Crystal record: Co3SiP2 (Cmc21)

The starting structure is that of NiP (Cmc21), with Ni replaced by Co, and the P on one of its sites replaced by Si.

Method
VASP relaxed the atoms and the lattice in PBE, with PBE PAW potentials (Si, P, Co), a 520 eV cutoff, Gaussian smearing of 0.1 eV and 5×5×5 k-points along the computed cell's own vectors. The spins are collinear and spin–orbit coupling is left out, so no moment has an orbital part. An atom's moment is the part within a sphere round it, so the atoms' moments needn't add up to the cell's.

Computing times, on virtual CPUs of a shared Intel Xeon server
Method | k-points | Work | Runs | Total CPU time
PBE (VASP) | 5×5×5 | 1 cell of 12 atoms, relaxed | 7 | 93 min
A total includes any relaxation, mostly from another method's geometry, and further runs for band edges, spin states, other properties or references, whose cells and meshes can differ.

The PBE formation energy is against the pure elements, each relaxed by the same method, and has no fitted corrections. In a test on known compounds, such values lay typically 0.05 eV per atom from measured enthalpies, and over 0.18 in one case of ten. It doesn't show whether the crystal is stable against other compounds.

Results
Property | Method and value
Net spin moment of the 12-atom cell | PBE gives 0.00 μB
Formation energy | PBE gives −0.487 eV/atom
Volume | PBE gives 12.04 Å³ per atom

In PBE the state given has no atom with a moment of 0.1 μB or more, and no gap or one of under 0.1 eV. Its spins started with sizes of 2.5 μB on Co. The crystal was first relaxed from a start with parallel spins, and two other patterns of signs were then tried at that geometry. Both ended with much the same moments as the first. An order that wasn't tried may lie lower. The relaxation kept the symmetry of the atoms and their starting spins. Any distortions of under 0.02 Å were then averaged out.

Structure
The crystal is orthorhombic (Cmc21). Its 12-atom cell in JSON:
{"lattice_angstrom": [[4.9014, -2.957, 0.0], [4.9014, 2.957, 0.0], [0.0, 0.0, 4.9828]], "species": ["Si", "Si", "P", "P", "P", "P", "Co", "Co", "Co", "Co", "Co", "Co"], "fractional": [[0.3103, 0.6897, 0.6784], [0.6897, 0.3103, 0.1784], [0.9783, 0.3465, 0.5687], [0.6535, 0.0217, 0.5687], [0.0217, 0.6535, 0.0687], [0.3465, 0.9783, 0.0687], [0.6969, 0.6117, 0.8806], [0.3883, 0.3031, 0.8806], [0.3031, 0.3883, 0.3806], [0.6117, 0.6969, 0.3806], [0.0471, 0.9529, 0.3516], [0.9529, 0.0471, 0.8516]]}

Spin moments in μB, in the same order of atoms:
PBE: 0.00 0.00 0.00 0.00 0.00 0.00 0.00 0.00 0.00 0.00 0.00 0.00